Monoclinic AsSeI from first principles

This crystal was built from AsSeCl (P21/m) by replacing Cl by I.

r2SCAN+D3(BJ): meta-GGA DFT (our DFT code), gave the structure
HSE06+D3(BJ): hybrid DFT (our DFT code), relaxed for itself
rVV10: plane-wave DFT (our DFT code), relaxed for itself

Computing times, on virtual CPUs of a shared Intel Xeon server
Method | k-points | One run
r2SCAN+D3(BJ) (our DFT code) | 4×7×4 | 94 s on 1 CPU
r2SCAN+D3(BJ) (VASP) | 4×7×4 | not given
rVV10 (our DFT code) | 4×7×4 | 52 s on 1 CPU
r2SCAN (VASP) | 4×7×4 | not given
TASK (GPAW) | 4×7×4 | not given
CAM-B3LYP (our DFT code) | 2×4×3 | 92 s on 1 CPU
HSE06+D3(BJ) (our DFT code) | 3×5×3 | 1.9 min on 1 CPU
RPA@r2SCAN (VASP) | n/a | not given
One run is the wall time to compute the 6-atom cell from scratch, at fixed geometry with those k-points, plus any analysis of its bands, orbitals and charges, which differs between methods. Semilocal runs correct the energies, forces and stresses of HSE06+D3(BJ) (our DFT code) for a coarse k-mesh, and a single run's time leaves them out. The RPA's time for a cell covers about twenty starts of its program, on the primitive cell and several k-meshes, which count as one run.

Spin-orbit coupling is left out of the properties listed below, though the crystal holds I. The formation energy's elemental references include the I2 molecule. HSE06+D3(BJ) (our DFT code): In tests on layered crystals, this functional made a layer's own lattice about 1% too small, and put the layers about 3% too close. The HSE06+D3(BJ) k-mesh is coarse, which can put its gap about 0.05 eV off.

data_AsSeI
_symmetry_space_group_name_H-M 'P21/m'
_symmetry_Int_Tables_number 11
_cell_length_a 6.81
_cell_length_b 3.912
_cell_length_c 6.868
_cell_angle_alpha 90
_cell_angle_beta 92.82
_cell_angle_gamma 90
loop_
_atom_site_label
_atom_site_fract_x
_atom_site_fract_y
_atom_site_fract_z
I1 0.2234 0.75 0.388
As1 0.4968 0.25 0.2167
Se1 0.2856 0.25 0.913

As has 3 I at 2.98 to 3.24 and 3 Se at 2.48 to 2.64 Å.

At 0 K, r2SCAN+D3(BJ) finds no imaginary vibration at the zone centre. The RPA's numerical error is about 5 meV per atom in a crystal with a clear gap and 15 in one without, or at times three times that, so it doesn't resolve smaller differences. In RPA@r2SCAN (VASP), at the r2SCAN+D3(BJ) geometry, this crystal's formation energy from the elements is −0.236 eV/atom.

Property | r2SCAN+D3(BJ) | HSE06+D3(BJ) | rVV10
Band gap (eV) | 1.33 | 1.60 | 0.98
Formation energy (eV/atom) | −0.295 | −0.320 | −0.349
Volume per atom (Å³) | 30.46 | 28.29 | 31.09
Bulk modulus (GPa) | n/a | 24 | 22
Harmonic-mean electron mass (m_e) | 0.233 | 0.211 | 0.180
Harmonic-mean hole mass (m_e) | n/a | 0.75 | n/a

In r2SCAN+D3(BJ) the gap is indirect; the valence edge is mainly I p and Se p; the conduction edge is mainly As p. CAM-B3LYP typically makes a semiconductor's gap 2.5 eV too wide. The hybrid CAM-B3LYP in our DFT code disagrees on the band gap, giving 3.88 eV.